Crystal record: La4AgCrO8 (Cmmm)

The starting structure is that of LiLa4CuO8 (Cmmm), with Cu replaced by Cr, and Li replaced by Ag.

VASP relaxed the atoms and the lattice in PBE+U, with PBE PAW potentials (O, Cr_pv, Ag, La), a 520 eV cutoff, Gaussian smearing of 0.05 eV, U = 3.7 eV on Cr d and 4×3×3 k-points along the computed cell's own vectors. r2SCAN was run once at that geometry, with no U, from the same starting spins. Its potential for Cr has the 3p shell in the core. The spins are collinear and spin–orbit coupling is left out, so no moment has an orbital part. An atom's moment is the part within a sphere round it, so the atoms' moments needn't add up to the cell's. In a test, such moments on V to Ni lay typically 0.2 to 0.4 μB from measured ordered moments. In a test, a search of spin orders like the one below ended with antiparallel spins for three in four known antiferromagnets, and with parallel ones for seven in eight ferromagnets.

Computing times, on virtual CPUs of a shared server
Method | k-points | Work | Runs | Total CPU time
PBE+U (VASP) | 4×3×3 | 1 cell of 28 atoms, relaxed | 8 | 8.8 h
r2SCAN (VASP) | 4×3×3 | 1 cell of 28 atoms, fixed geometry | 1 | 2.2 h
A total includes any relaxation, mostly from another method's geometry, and further runs for band edges, spin states, other properties or references, whose cells and meshes can differ.

A machine-learned potential finds that the relaxed structure, once disturbed, distorts and gains about 123 meV per atom or more. The PBE+U formation energy is against the pure elements, each relaxed by the same method but with no U on Cr. It includes the fitted corrections of Wang et al. (2021) that the Materials Project uses: −0.687 eV for each O and −1.999 eV for each Cr. In a test on known compounds, such values lay typically 0.05 eV per atom from measured enthalpies, and over 0.18 in one case of ten. It doesn't show whether the crystal is stable against other compounds.

The crystal is orthorhombic (Cmmm). Its 28-atom cell in extended XYZ format, in Å:
28
Lattice="-2.8489 6.2092 0 -5.6978 0 -5.9442 -5.6978 0 5.9442" pbc="T T T"
O -10.01 0 1.335
O -8.547 4.041 0
O -11.396 2.168 0
O -8.547 2.439 2.972
O -5.698 3.77 -2.972
O -1.386 0 -1.335
O -7.083 0 1.335
O -4.312 0 -1.335
O -4.312 0 1.335
O -2.849 4.041 0
O -5.698 2.168 0
O -8.547 2.439 -2.972
O -5.698 3.77 2.972
O -7.083 0 -1.335
O -1.386 0 1.335
O -10.01 0 -1.335
Cr 0 0 0
Cr -5.698 0 0
Ag -2.849 0 -2.972
Ag -2.849 0 2.972
La -5.698 1.652 -2.972
La -8.547 4.557 2.972
La -8.547 1.711 0
La -11.396 4.498 0
La -5.698 1.652 2.972
La -8.547 4.557 -2.972
La -2.849 1.711 0
La -5.698 4.498 0

Spin moments in μB, in the same order of atoms:
PBE+U: 0.00 0.02 −0.02 0.00 0.00 0.00 0.00 0.00 0.00 −0.02 0.02 0.00 0.00 0.00 0.00 0.00 2.89 −2.89 0.00 0.00 0.00 0.00 0.00 0.00 0.00 0.00 0.00 0.00
r2SCAN: 0.02 0.02 −0.02 0.00 0.00 0.02 −0.02 −0.02 −0.02 −0.02 0.02 0.00 0.00 −0.02 0.02 0.02 2.79 −2.79 0.00 0.00 0.00 0.00 0.00 0.00 0.00 0.00 0.00 0.00

Property | Method and value
Net spin moment of the 28-atom cell | PBE+U gives 0.00 μB, r2SCAN gives 0.00 μB
Formation energy | PBE+U gives −2.986 eV/atom
Volume | PBE+U gives 15.02 Å³ per atom

In PBE+U the state given has antiparallel spins that cancel, and a gap at the computed k-points. Its spins started with sizes of 4 μB on Cr. The cell was doubled to hold this order. The crystal was first relaxed from a start with parallel spins, and two other patterns of signs were then tried at that geometry. The lower lay 4 meV per atom of Cr below the first state, so it was relaxed in its turn and is the one given. The first had parallel spins, with a net moment of 6.00 μB for this cell. So small a difference leaves the true order open. The relaxation kept the symmetry of the atoms and their starting spins. Any distortions of under 0.02 Å were then averaged out.